Relaxed structures: Ge2SSe

One point defect at a time was put into a sheet of Ge2SSe: S vacancy; Se vacancy. The perfect cell has 32 atoms. Its lattice was held, and the atoms relaxed.

A sheet of Ge2SSe, relaxed in PBEsol (our DFT code):
32
Lattice="8.1194 7.6876 0 -8.1194 7.6876 0 0 0 15.7375" pbc="T T F"
Se -0.89 3.844 6.572
Se 3.17 3.844 6.572
Se -4.949 7.688 6.572
Se -0.89 7.688 6.572
Se 3.17 7.688 6.572
Se 7.23 7.688 6.572
Se -0.89 11.531 6.572
Se 3.17 11.531 6.572
Ge 1.371 1.922 6.684
Ge -2.689 5.766 6.684
Ge 1.371 5.766 6.684
Ge 5.43 5.766 6.684
Ge -2.689 9.61 6.684
Ge 1.371 9.61 6.684
Ge 5.43 9.61 6.684
Ge 1.371 13.453 6.684
S 1.122 1.922 9.029
Ge -0.534 3.844 9.049
Ge 3.526 3.844 9.049
S -2.938 5.766 9.029
S 1.122 5.766 9.029
S 5.181 5.766 9.029
Ge -4.594 7.688 9.049
Ge -0.534 7.688 9.049
Ge 3.526 7.688 9.049
Ge 7.585 7.688 9.049
S -2.938 9.61 9.029
S 1.122 9.61 9.029
S 5.181 9.61 9.029
Ge -0.534 11.531 9.049
Ge 3.526 11.531 9.049
S 1.122 13.453 9.029

A sheet of Ge2SSe, relaxed in LDA (CP2K):
32
Lattice="8.0841 7.6064 0 -8.0841 7.6064 0 0 0 15.7375" pbc="T T F"
Se -0.894 3.803 6.582
Se 3.148 3.803 6.582
Se -4.936 7.606 6.582
Se -0.894 7.606 6.582
Se 3.148 7.606 6.582
Se 7.19 7.606 6.582
Se -0.894 11.41 6.582
Se 3.148 11.41 6.582
Ge 1.378 1.902 6.69
Ge -2.664 5.705 6.69
Ge 1.378 5.705 6.69
Ge 5.42 5.705 6.69
Ge -2.664 9.508 6.69
Ge 1.378 9.508 6.69
Ge 5.42 9.508 6.69
Ge 1.378 13.311 6.69
S 1.11 1.902 9.016
Ge -0.53 3.803 9.045
Ge 3.512 3.803 9.045
S -2.932 5.705 9.016
S 1.11 5.705 9.016
S 5.152 5.705 9.016
Ge -4.572 7.606 9.045
Ge -0.53 7.606 9.045
Ge 3.512 7.606 9.045
Ge 7.555 7.606 9.045
S -2.932 9.508 9.016
S 1.11 9.508 9.016
S 5.152 9.508 9.016
Ge -0.53 11.41 9.045
Ge 3.512 11.41 9.045
S 1.11 13.311 9.016

A neutral S vacancy in a sheet of Ge2SSe, 32-atom cell, relaxed in PBEsol (our DFT code):
31
Lattice="8.1194 7.6876 0 -8.1194 7.6876 0 0 0 15.7375" pbc="T T F"
Se 3.136 3.785 6.605
Se -0.908 3.851 6.576
Se -4.984 7.746 6.605
Se -0.895 7.657 6.557
Se 3.176 7.679 6.573
Se 7.212 7.681 6.576
Se 3.176 11.54 6.573
Se -0.895 11.562 6.557
Ge 1.366 5.734 6.677
Ge 5.384 5.742 6.73
Ge -2.735 5.789 6.73
Ge -2.72 9.61 6.702
Ge 1.353 9.61 6.684
Ge 5.393 9.61 6.678
Ge 1.366 13.485 6.677
Ge 1.206 1.922 6.788
Ge -0.218 0.324 8.924
Ge -0.218 3.519 8.924
S 1.124 5.686 9.005
Ge -0.556 7.652 9.025
S -2.883 9.61 9.038
S 1.094 9.61 9.015
S 5.175 9.61 9.014
Ge -0.556 11.567 9.025
S 1.124 13.533 9.005
Ge 3.522 3.852 9.073
S 5.162 5.73 9.081
S -2.957 5.802 9.081
Ge -4.597 7.679 9.073
Ge 3.504 7.689 9.05
Ge 3.504 11.53 9.05

A neutral S vacancy in a sheet of Ge2SSe, 32-atom cell, relaxed in LDA (CP2K):
31
Lattice="8.0841 7.6064 0 -8.0841 7.6064 0 0 0 15.7375" pbc="T T F"
Se 3.107 3.746 6.617
Se -0.904 3.812 6.579
Se -0.902 7.58 6.57
Se 3.162 7.6 6.582
Se 7.18 7.598 6.579
Se -4.977 7.663 6.617
Se -0.902 11.436 6.57
Se 3.162 11.416 6.582
Ge -2.702 5.724 6.734
Ge 1.374 5.682 6.682
Ge 5.383 5.686 6.734
Ge -2.702 9.508 6.709
Ge 1.369 9.508 6.685
Ge 5.39 9.508 6.679
Ge 1.374 13.334 6.682
Ge 1.218 1.902 6.812
Ge -0.254 0.292 8.928
Ge -0.254 3.511 8.928
S 1.112 5.636 8.991
Ge -0.549 7.577 9.022
Ge 3.5 7.608 9.045
S -2.89 9.508 9.025
S 1.087 9.508 8.997
S 5.158 9.508 8.998
Ge -0.549 11.439 9.022
Ge 3.5 11.408 9.045
S 1.112 13.38 8.991
Ge 3.499 3.814 9.069
S -2.942 5.733 9.065
S 5.143 5.676 9.065
Ge -4.585 7.595 9.069

A neutral Se vacancy in a sheet of Ge2SSe, 32-atom cell, relaxed in PBEsol (our DFT code):
31
Lattice="8.1194 7.6876 0 -8.1194 7.6876 0 0 0 15.7375" pbc="T T F"
Se -0.902 3.858 6.539
Se -0.902 11.517 6.539
Se 3.144 3.734 6.588
Ge -2.668 5.768 6.628
Se -0.799 7.688 6.568
Se 3.122 7.688 6.588
Se 7.187 7.688 6.607
Ge -2.668 9.607 6.628
Se 3.144 11.641 6.588
Ge 1.348 5.717 6.707
Ge 5.394 5.761 6.672
Ge 5.394 9.615 6.672
Ge 1.348 9.658 6.707
Ge -6.345 6.216 6.827
Ge -6.345 9.159 6.827
S 1.084 1.898 9.016
Ge -0.549 3.818 9.017
Ge 3.508 3.801 9.046
S 1.116 5.708 9.043
S 5.152 5.746 9.012
S -2.987 5.855 8.959
Ge -4.722 7.688 9.035
Ge -0.571 7.688 9.036
Ge 3.488 7.688 9.046
S -2.987 9.52 8.959
S 5.152 9.629 9.012
S 1.116 9.667 9.043
Ge -0.549 11.557 9.017
Ge 3.508 11.575 9.046
S 1.084 13.477 9.016
Ge 7.515 7.688 9.077

A neutral Se vacancy in a sheet of Ge2SSe, 32-atom cell, relaxed in LDA (CP2K):
31
Lattice="8.0841 7.6064 0 -8.0841 7.6064 0 0 0 15.7375" pbc="T T F"
Se 3.129 3.693 6.599
Se -0.902 3.811 6.553
Ge -2.654 5.712 6.634
Se -0.804 7.606 6.588
Se 3.099 7.606 6.6
Se 7.139 7.606 6.626
Ge -2.654 9.501 6.634
Se -0.902 11.402 6.553
Se 3.129 11.52 6.599
Ge 1.353 5.653 6.716
Ge 5.379 5.699 6.679
Ge 5.379 9.513 6.679
Ge 1.353 9.559 6.716
Ge -6.317 6.145 6.818
Ge -6.317 9.068 6.818
S -2.973 5.793 8.948
S -2.973 9.42 8.948
S 1.076 1.875 8.992
Ge -0.542 3.772 9.014
Ge 3.492 3.763 9.043
S 1.109 5.641 9.031
S 5.119 5.686 8.999
Ge -4.682 7.606 9.037
Ge -0.567 7.606 9.037
Ge 3.469 7.606 9.043
S 5.119 9.527 8.999
S 1.109 9.571 9.031
Ge -0.542 11.44 9.014
Ge 3.492 11.45 9.043
S 1.076 13.338 8.992
Ge 7.491 7.606 9.079
